Relaxed structures: RbMnO2

One point defect at a time was put into RbMnO2: O vacancy (site 4 of 6); O vacancy (site 6 of 6); Rb vacancy (7-fold site). The perfect cell has 24 atoms. Its lattice was held, and the atoms relaxed.

RbMnO2 (P-1), spin-polarized, not the ground state, relaxed in HSE06:
{"group": "P-1", "cell": {"a": 6.559, "b": 7.835, "c": 8.482, "alpha": 76.89, "beta": 88.16, "gamma": 78.74}, "sites": [["Mn", "2i", 0.4017, 0.6729, 0.0488], ["Mn", "2i", 0.4044, 0.6764, 0.3817], ["Mn", "2i", 0.4151, 0.6777, 0.7142], ["O", "2i", 0.215, 0.7625, 0.2008], ["O", "2i", 0.2294, 0.7689, 0.5358], ["O", "2i", 0.2295, 0.7745, 0.8629], ["O", "2i", 0.3909, 0.3809, 0.447], ["O", "2i", 0.3919, 0.3826, 0.1086], ["O", "2i", 0.3987, 0.3738, 0.7802], ["Rb", "2i", 0.0185, 0.4605, 0.2684], ["Rb", "2i", 0.1524, 0.1082, 0.6182], ["Rb", "2i", 0.1722, 0.1299, 0.0345]]}

A neutral O vacancy (site 4 of 6) in RbMnO2 (P-1), 24-atom cell, spin-polarized, not the ground state, relaxed in HSE06 (doubtful: the run may have ended in a false, metastable or unconverged electronic or spin state):
23
Lattice="6.5589 0.0094 0.0222 1.5196 7.6865 0.0033 0.2414 1.9092 8.2608" pbc="T T T"
Rb 1.373 1.026 0.31
Mn 3.651 5.251 0.409
O 3.14 3.151 0.88
O 5.461 1.922 1.077
O 2.6 6.211 1.673
O 4.944 5.238 1.819
Rb 0.862 4.047 2.178
Mn 4.406 3.066 2.363
Mn 3.797 5.971 3.138
Rb 7.002 7.622 3.175
O 5.509 2.761 3.882
O 2.794 6.915 4.427
O 5.064 5.791 4.575
Rb 1.268 1.965 5.162
Mn 4.652 3.759 5.151
Mn 3.913 6.566 5.905
Rb 7.446 5.58 6.141
O 3.377 4.371 6.411
O 5.724 3.332 6.644
O 2.875 7.596 7.125
O 5.127 6.448 7.372
Mn 4.645 4.314 7.887
Rb 6.966 8.565 8.039

A neutral O vacancy (site 4 of 6) in RbMnO2 (P-1), 24-atom cell, spin-polarized, not the ground state, relaxed in PBEsol (doubtful: the run may have ended in a false, metastable or unconverged electronic or spin state):
23
Lattice="6.4744 0.0212 -0.0049 1.5139 7.5779 -0.0111 0.2079 1.8732 8.2242" pbc="T T T"
Rb 1.369 1.009 0.294
Mn 3.603 5.196 0.386
O 3.104 3.123 0.869
O 5.396 1.947 1.082
O 2.554 6.145 1.643
O 4.895 5.129 1.802
Rb 0.9 4.002 2.221
Mn 4.386 3.04 2.295
Mn 3.748 5.909 3.104
Rb 6.863 7.526 3.134
O 5.456 2.72 3.77
O 2.714 6.795 4.393
O 5.001 5.702 4.54
Rb 1.289 1.944 5.136
Mn 4.547 3.652 5.075
Mn 3.843 6.464 5.856
Rb 7.316 5.518 6.083
O 3.277 4.276 6.369
O 5.674 3.301 6.605
O 2.796 7.488 7.073
O 5.044 6.333 7.332
Mn 4.559 4.247 7.805
Rb 6.829 8.459 7.97

A neutral O vacancy (site 4 of 6) in RbMnO2 (P-1), 24-atom cell, spin-polarized, not the ground state, relaxed in r2SCAN (doubtful: the run may have ended in a false, metastable or unconverged electronic or spin state):
23
Lattice="6.5469 -0.0025 -0.0063 1.503 7.5895 -0.0224 0.2016 1.865 8.2754" pbc="T T T"
Rb 1.361 1.01 0.269
Mn 3.637 5.197 0.387
O 3.132 3.116 0.862
O 5.427 1.909 1.075
O 2.578 6.143 1.653
O 4.929 5.133 1.812
Rb 0.88 3.988 2.199
Mn 4.414 3.019 2.304
Mn 3.772 5.894 3.126
Rb 6.935 7.486 3.141
O 5.494 2.699 3.787
O 2.738 6.798 4.419
O 5.035 5.706 4.568
Mn 4.577 3.64 5.094
Rb 1.263 1.955 5.17
Mn 3.869 6.465 5.893
Rb 7.382 5.503 6.118
O 3.303 4.272 6.397
O 5.704 3.274 6.637
O 2.821 7.496 7.118
O 5.075 6.326 7.374
Mn 4.585 4.224 7.844
Rb 6.894 8.435 8.032

A neutral O vacancy (site 4 of 6) in RbMnO2 (P-1), 24-atom cell, spin-polarized, not the ground state, relaxed in r2SCAN+rVV10 (doubtful: the run may have ended in a false, metastable or unconverged electronic or spin state):
23
Lattice="6.5157 -0.026 -0.0124 1.4684 7.4737 -0.0222 0.1861 1.8384 8.2581" pbc="T T T"
Rb 1.344 0.988 0.239
Mn 3.605 5.12 0.388
O 3.096 3.054 0.852
O 5.393 1.852 1.065
O 2.541 6.054 1.653
O 4.897 5.054 1.811
Rb 0.858 3.905 2.188
Mn 4.367 2.945 2.3
Mn 3.734 5.806 3.121
Rb 6.876 7.329 3.123
O 5.456 2.63 3.776
O 2.697 6.7 4.413
O 4.994 5.612 4.56
Mn 4.528 3.555 5.078
Rb 1.242 1.944 5.159
Mn 3.829 6.37 5.881
Rb 7.321 5.412 6.103
O 3.254 4.19 6.374
O 5.654 3.197 6.612
O 2.779 7.398 7.105
O 5.029 6.222 7.362
Mn 4.536 4.139 7.822
Rb 6.831 8.285 8.03

A neutral O vacancy (site 6 of 6) in RbMnO2 (P-1), 24-atom cell, spin-polarized, not the ground state, relaxed in HSE06 (doubtful: the run may have ended in a false, metastable or unconverged electronic or spin state):
23
Lattice="6.5589 0.0094 0.0222 1.5196 7.6865 0.0033 0.2414 1.9092 8.2608" pbc="T T T"
Mn 3.664 5.277 0.409
Rb 1.313 1.044 0.459
O 3.162 3.2 0.854
O 5.204 1.736 1.186
O 2.62 6.244 1.66
O 4.947 5.233 1.81
Rb 0.86 4.085 2.21
Mn 4.318 2.932 2.409
Mn 3.778 5.905 3.155
Rb 6.982 7.527 3.2
O 5.547 2.568 3.735
O 3.202 3.782 3.695
O 2.827 6.921 4.426
O 5.1 5.825 4.57
Rb 1.282 1.984 5.065
Mn 4.631 3.746 5.113
Mn 3.987 6.638 5.876
Rb 7.506 5.59 6.073
O 5.753 3.515 6.704
O 2.919 7.617 7.115
O 5.153 6.405 7.372
Mn 4.768 4.476 7.929
Rb 6.949 8.637 7.97

A neutral O vacancy (site 6 of 6) in RbMnO2 (P-1), 24-atom cell, spin-polarized, not the ground state, relaxed in PBEsol (doubtful: the run may have ended in a false, metastable or unconverged electronic or spin state):
23
Lattice="6.4744 0.0212 -0.0049 1.5139 7.5779 -0.0111 0.2079 1.8732 8.2242" pbc="T T T"
Rb 1.334 0.973 0.399
Mn 3.613 5.201 0.395
O 3.083 3.123 0.821
O 5.319 1.893 1.164
O 2.544 6.143 1.652
O 4.871 5.119 1.819
Rb 0.842 3.976 2.174
Mn 4.275 2.949 2.338
Mn 3.703 5.838 3.14
Rb 6.853 7.45 3.145
O 3.15 3.751 3.688
O 5.439 2.586 3.758
O 2.758 6.83 4.413
O 5.035 5.71 4.547
Rb 1.294 1.947 5.041
Mn 4.543 3.675 5.044
Mn 3.948 6.569 5.85
Rb 7.417 5.499 6.054
O 5.636 3.412 6.538
O 2.841 7.513 7.076
O 5.101 6.35 7.349
Mn 4.632 4.341 7.798
Rb 6.818 8.509 7.901

A neutral O vacancy (site 6 of 6) in RbMnO2 (P-1), 24-atom cell, spin-polarized, not the ground state, relaxed in r2SCAN (doubtful: the run may have ended in a false, metastable or unconverged electronic or spin state):
23
Lattice="6.5469 -0.0025 -0.0063 1.503 7.5895 -0.0224 0.2016 1.865 8.2754" pbc="T T T"
Rb 1.321 0.985 0.373
Mn 3.647 5.204 0.394
O 3.114 3.12 0.82
O 5.351 1.862 1.162
O 2.572 6.151 1.657
O 4.91 5.123 1.826
Rb 0.834 3.972 2.18
Mn 4.308 2.927 2.346
Rb 6.925 7.414 3.147
Mn 3.734 5.836 3.155
O 3.177 3.739 3.694
O 5.475 2.557 3.77
O 2.777 6.825 4.436
O 5.065 5.71 4.573
Rb 1.274 1.952 5.07
Mn 4.572 3.656 5.069
Mn 3.964 6.552 5.886
Rb 7.465 5.494 6.08
O 5.673 3.385 6.575
O 2.862 7.515 7.119
O 5.13 6.347 7.387
Mn 4.658 4.322 7.838
Rb 6.887 8.479 7.974

A neutral O vacancy (site 6 of 6) in RbMnO2 (P-1), 24-atom cell, spin-polarized, not the ground state, relaxed in r2SCAN+rVV10 (doubtful: the run may have ended in a false, metastable or unconverged electronic or spin state):
23
Lattice="6.5157 -0.026 -0.0124 1.4684 7.4737 -0.0222 0.1861 1.8384 8.2581" pbc="T T T"
Rb 1.302 0.968 0.325
Mn 3.616 5.127 0.395
O 3.077 3.059 0.807
O 5.31 1.8 1.151
O 2.537 6.063 1.654
O 4.878 5.039 1.825
Rb 0.809 3.888 2.166
Mn 4.263 2.857 2.336
Mn 3.698 5.75 3.149
Rb 6.87 7.259 3.129
O 3.132 3.669 3.681
O 5.429 2.49 3.756
O 2.739 6.729 4.429
O 5.026 5.616 4.566
Rb 1.246 1.943 5.062
Mn 4.52 3.571 5.06
Mn 3.927 6.458 5.874
Rb 7.408 5.401 6.065
O 5.629 3.302 6.56
O 2.822 7.418 7.104
O 5.087 6.243 7.375
Mn 4.605 4.231 7.815
Rb 6.824 8.328 7.983

A neutral Rb vacancy (7-fold site) in RbMnO2 (P-1), 24-atom cell, spin-polarized, not the ground state, relaxed in HSE06:
23
Lattice="6.5589 0.0094 0.0222 1.5196 7.6865 0.0033 0.2414 1.9092 8.2608" pbc="T T T"
Mn 3.652 5.153 0.423
Rb 1.271 1.456 0.768
O 3.248 3.434 0.826
O 5.186 1.809 1.153
O 2.716 6.26 1.569
O 4.94 5.196 1.785
Mn 4.451 3.058 2.379
Mn 3.777 5.911 3.138
Rb 6.978 7.408 3.151
O 3.297 3.832 3.665
O 5.453 2.561 3.853
O 2.844 6.969 4.398
O 5.071 5.807 4.567
Rb 1.3 2.116 5.03
Mn 4.544 3.656 5.096
Mn 3.943 6.575 5.883
Rb 7.444 5.537 6.011
O 3.371 4.405 6.418
O 5.68 3.351 6.616
O 2.91 7.505 7.174
O 5.15 6.456 7.381
Mn 4.637 4.322 7.818
Rb 7.087 8.456 8.131

A neutral Rb vacancy (7-fold site) in RbMnO2 (P-1), 24-atom cell, spin-polarized, not the ground state, relaxed in PBEsol:
23
Lattice="6.4744 0.0212 -0.0049 1.5139 7.5779 -0.0111 0.2079 1.8732 8.2242" pbc="T T T"
Mn 3.59 5.09 0.413
Rb 1.291 1.354 0.651
O 3.191 3.341 0.809
O 5.164 1.785 1.129
O 2.659 6.195 1.566
O 4.894 5.131 1.783
Mn 4.392 3.017 2.337
Mn 3.706 5.829 3.113
Rb 6.851 7.321 3.099
O 3.234 3.806 3.625
O 5.397 2.535 3.809
O 2.767 6.866 4.376
O 5.003 5.715 4.538
Rb 1.315 2.083 4.98
Mn 4.488 3.607 5.054
Mn 3.877 6.491 5.848
Rb 7.328 5.49 5.97
O 3.298 4.344 6.367
O 5.624 3.304 6.566
O 2.834 7.423 7.116
O 5.08 6.351 7.333
Mn 4.566 4.255 7.771
Rb 6.93 8.365 8.062

A neutral Rb vacancy (7-fold site) in RbMnO2 (P-1), 24-atom cell, spin-polarized, not the ground state, relaxed in r2SCAN:
23
Lattice="6.5469 -0.0025 -0.0063 1.503 7.5895 -0.0224 0.2016 1.865 8.2754" pbc="T T T"
Mn 3.634 5.094 0.405
Rb 1.269 1.386 0.703
O 3.215 3.361 0.798
O 5.169 1.748 1.122
O 2.68 6.184 1.563
O 4.928 5.129 1.777
Mn 4.415 2.99 2.347
Mn 3.744 5.833 3.125
Rb 6.926 7.27 3.1
O 3.258 3.779 3.634
O 5.428 2.505 3.821
O 2.799 6.871 4.394
O 5.038 5.705 4.561
Rb 1.298 2.092 5.033
Mn 4.509 3.583 5.072
Mn 3.91 6.488 5.875
Rb 7.397 5.473 6.007
O 3.319 4.333 6.39
O 5.646 3.278 6.597
O 2.87 7.431 7.158
O 5.11 6.342 7.377
Mn 4.581 4.23 7.804
Rb 7.007 8.346 8.103

A neutral Rb vacancy (7-fold site) in RbMnO2 (P-1), 24-atom cell, spin-polarized, not the ground state, relaxed in r2SCAN+rVV10:
23
Lattice="6.5157 -0.026 -0.0124 1.4684 7.4737 -0.0222 0.1861 1.8384 8.2581" pbc="T T T"
Mn 3.605 5.021 0.404
Rb 1.247 1.352 0.684
O 3.174 3.293 0.79
O 5.127 1.679 1.112
O 2.641 6.093 1.564
O 4.897 5.048 1.774
Mn 4.37 2.915 2.335
Mn 3.708 5.746 3.119
Rb 6.875 7.113 3.08
O 3.213 3.704 3.618
O 5.387 2.434 3.804
O 2.763 6.778 4.387
O 4.999 5.606 4.553
Rb 1.276 2.077 5.03
Mn 4.462 3.501 5.055
Mn 3.875 6.398 5.861
Rb 7.339 5.389 6.004
O 3.268 4.25 6.368
O 5.597 3.197 6.577
O 2.84 7.35 7.14
O 5.065 6.234 7.365
Mn 4.526 4.14 7.781
Rb 6.942 8.204 8.089
